Relaxed structures: TaMo2CrN4

Hydrostatic pressure was applied to TaMo2CrN4. The atoms and the lattice relaxed at each pressure.

TaMo2CrN4 (P3m1), relaxed in r2SCAN (VASP) (doubtful):
{"group": "P3m1", "cell": {"a": 2.86, "c": 11.073}, "sites": [["Cr", "1a", 0, 0, 0.0023], ["Mo", "1a", 0, 0, 0.2408], ["Mo", "1a", 0, 0, 0.4991], ["N", "1b", "1/3", "2/3", 0.6296], ["N", "1b", "1/3", "2/3", 0.8874], ["N", "1c", "2/3", "1/3", 0.1178], ["N", "1c", "2/3", "1/3", 0.3636], ["Ta", "1a", 0, 0, 0.7594]]}

TaMo2CrN4 (P3m1), relaxed in LDA (SIESTA) (doubtful):
{"group": "P3m1", "cell": {"a": 2.826, "c": 10.953}, "sites": [["Cr", "1a", 0, 0, 0.0025], ["Mo", "1a", 0, 0, 0.2409], ["Mo", "1a", 0, 0, 0.499], ["N", "1b", "1/3", "2/3", 0.6297], ["N", "1b", "1/3", "2/3", 0.8877], ["N", "1c", "2/3", "1/3", 0.1159], ["N", "1c", "2/3", "1/3", 0.365], ["Ta", "1a", 0, 0, 0.7593]]}

TaMo2CrN4 (P3m1), at 3 GPa, relaxed in PBEsol (VASP) (doubtful):
{"group": "P3m1", "cell": {"a": 2.831, "c": 10.986}, "sites": [["Cr", "1a", 0, 0, 0.0025], ["Mo", "1a", 0, 0, 0.241], ["Mo", "1a", 0, 0, 0.4986], ["N", "1b", "1/3", "2/3", 0.6287], ["N", "1b", "1/3", "2/3", 0.8885], ["N", "1c", "2/3", "1/3", 0.117], ["N", "1c", "2/3", "1/3", 0.3647], ["Ta", "1a", 0, 0, 0.7591]]}

TaMo2CrN4 (P3m1), at 3 GPa, relaxed in r2SCAN (VASP) (doubtful):
{"group": "P3m1", "cell": {"a": 2.851, "c": 11.049}, "sites": [["Cr", "1a", 0, 0, 0.0023], ["Mo", "1a", 0, 0, 0.2407], ["Mo", "1a", 0, 0, 0.4991], ["N", "1b", "1/3", "2/3", 0.6295], ["N", "1b", "1/3", "2/3", 0.8876], ["N", "1c", "2/3", "1/3", 0.1177], ["N", "1c", "2/3", "1/3", 0.3637], ["Ta", "1a", 0, 0, 0.7594]]}

TaMo2CrN4 (P3m1), at 3 GPa, relaxed in LDA (SIESTA) (doubtful):
{"group": "P3m1", "cell": {"a": 2.818, "c": 10.932}, "sites": [["Cr", "1a", 0, 0, 0.0025], ["Mo", "1a", 0, 0, 0.2409], ["Mo", "1a", 0, 0, 0.4989], ["N", "1b", "1/3", "2/3", 0.6297], ["N", "1b", "1/3", "2/3", 0.8879], ["N", "1c", "2/3", "1/3", 0.1158], ["N", "1c", "2/3", "1/3", 0.365], ["Ta", "1a", 0, 0, 0.7593]]}

TaMo2CrN4 (P3m1), at 6 GPa, relaxed in PBEsol (VASP) (doubtful):
{"group": "P3m1", "cell": {"a": 2.823, "c": 10.964}, "sites": [["Cr", "1a", 0, 0, 0.0025], ["Mo", "1a", 0, 0, 0.241], ["Mo", "1a", 0, 0, 0.4985], ["N", "1b", "1/3", "2/3", 0.6287], ["N", "1b", "1/3", "2/3", 0.8886], ["N", "1c", "2/3", "1/3", 0.1168], ["N", "1c", "2/3", "1/3", 0.3647], ["Ta", "1a", 0, 0, 0.7592]]}

TaMo2CrN4 (P3m1), at 6 GPa, relaxed in r2SCAN (VASP) (doubtful):
{"group": "P3m1", "cell": {"a": 2.843, "c": 11.027}, "sites": [["Cr", "1a", 0, 0, 0.0023], ["Mo", "1a", 0, 0, 0.2407], ["Mo", "1a", 0, 0, 0.499], ["N", "1b", "1/3", "2/3", 0.6295], ["N", "1b", "1/3", "2/3", 0.8877], ["N", "1c", "2/3", "1/3", 0.1175], ["N", "1c", "2/3", "1/3", 0.3638], ["Ta", "1a", 0, 0, 0.7594]]}

TaMo2CrN4 (P3m1), at 6 GPa, relaxed in LDA (SIESTA) (doubtful):
{"group": "P3m1", "cell": {"a": 2.81, "c": 10.912}, "sites": [["Cr", "1a", 0, 0, 0.0025], ["Mo", "1a", 0, 0, 0.2408], ["Mo", "1a", 0, 0, 0.4988], ["N", "1b", "1/3", "2/3", 0.6297], ["N", "1b", "1/3", "2/3", 0.8881], ["N", "1c", "2/3", "1/3", 0.1157], ["N", "1c", "2/3", "1/3", 0.3651], ["Ta", "1a", 0, 0, 0.7593]]}

TaMo2CrN4 (P3m1), at 9 GPa, relaxed in PBEsol (VASP) (doubtful):
{"group": "P3m1", "cell": {"a": 2.815, "c": 10.943}, "sites": [["Cr", "1a", 0, 0, 0.0025], ["Mo", "1a", 0, 0, 0.2409], ["Mo", "1a", 0, 0, 0.4985], ["N", "1b", "1/3", "2/3", 0.6286], ["N", "1b", "1/3", "2/3", 0.8888], ["N", "1c", "2/3", "1/3", 0.1167], ["N", "1c", "2/3", "1/3", 0.3647], ["Ta", "1a", 0, 0, 0.7592]]}

TaMo2CrN4 (P3m1), at 9 GPa, relaxed in r2SCAN (VASP) (doubtful):
{"group": "P3m1", "cell": {"a": 2.835, "c": 11.005}, "sites": [["Cr", "1a", 0, 0, 0.0023], ["Mo", "1a", 0, 0, 0.2407], ["Mo", "1a", 0, 0, 0.499], ["N", "1b", "1/3", "2/3", 0.6294], ["N", "1b", "1/3", "2/3", 0.8879], ["N", "1c", "2/3", "1/3", 0.1174], ["N", "1c", "2/3", "1/3", 0.3639], ["Ta", "1a", 0, 0, 0.7594]]}

TaMo2CrN4 (P3m1), at 9 GPa, relaxed in LDA (SIESTA) (doubtful):
{"group": "P3m1", "cell": {"a": 2.802, "c": 10.891}, "sites": [["Cr", "1a", 0, 0, 0.0024], ["Mo", "1a", 0, 0, 0.2408], ["Mo", "1a", 0, 0, 0.4989], ["N", "1b", "1/3", "2/3", 0.6296], ["N", "1b", "1/3", "2/3", 0.8882], ["N", "1c", "2/3", "1/3", 0.1156], ["N", "1c", "2/3", "1/3", 0.3651], ["Ta", "1a", 0, 0, 0.7593]]}
